Relaxed structures: YbPdZn

The outermost plane of Yb on both faces of a (001) film of YbPdZn was replaced by Y, La or Ce. The film has 12 atoms in its cell. They relaxed, at the in-plane lattice that an earlier step gave it.

A (001) film of YbPdZn, about 8 Å thick, relaxed in PBEsol:
12
Lattice="6.8491 0 0 0 4.22 0 0 0 19.849" pbc="T T F"
Yb 0.073 1.055 6.581
Pd 5.022 3.165 7.193
Zn 2.476 3.165 7.545
Zn 4.423 1.055 8.47
Pd 1.846 1.055 8.847
Yb 6.707 3.165 9.429
Yb 3.283 3.165 10.42
Pd 5.271 1.055 11.002
Zn 0.999 1.055 11.379
Zn 5.901 3.165 12.304
Pd 1.597 3.165 12.656
Yb 3.498 1.055 13.268

A (001) film of YbPdZn, about 8 Å thick, with Y for the outermost Yb, relaxed in PBEsol:
12
Lattice="6.8491 0 0 0 4.22 0 0 0 19.6856" pbc="T T F"
Y 0.092 1.055 6.561
Pd 5.092 3.165 7.051
Zn 2.488 3.165 7.374
Zn 4.403 1.055 8.354
Pd 1.8 1.055 8.741
Yb 6.672 3.165 9.378
Yb 3.248 3.165 10.307
Pd 5.224 1.055 10.945
Zn 0.978 1.055 11.332
Zn 5.913 3.165 12.312
Pd 1.668 3.165 12.635
Y 3.517 1.055 13.125

A (001) film of YbPdZn, about 8 Å thick, with La for the outermost Yb, relaxed in PBEsol:
12
Lattice="6.8491 0 0 0 4.22 0 0 0 19.6856" pbc="T T F"
La 0.165 1.055 6.401
Pd 5.096 3.165 7.013
Zn 2.525 3.165 7.381
Zn 4.358 1.055 8.323
Pd 1.768 1.055 8.774
Yb 6.634 3.165 9.374
Yb 3.21 3.165 10.312
Pd 5.193 1.055 10.912
Zn 0.933 1.055 11.362
Zn 5.95 3.165 12.305
Pd 1.672 3.165 12.673
La 3.59 1.055 13.285

A (001) film of YbPdZn, about 8 Å thick, with Ce for the outermost Yb, spin-polarized, relaxed in PBEsol:
12
Lattice="6.8491 0 0 0 4.22 0 0 0 19.6856" pbc="T T F"
Ce 0.152 1.055 6.49
Pd 5.108 3.165 7.02
Zn 2.505 3.165 7.354
Zn 4.372 1.055 8.334
Pd 1.774 1.055 8.758
Yb 6.636 3.165 9.397
Yb 3.212 3.165 10.289
Pd 5.199 1.055 10.927
Zn 0.947 1.055 11.351
Zn 5.929 3.165 12.332
Pd 1.684 3.165 12.665
Ce 3.577 1.055 13.196
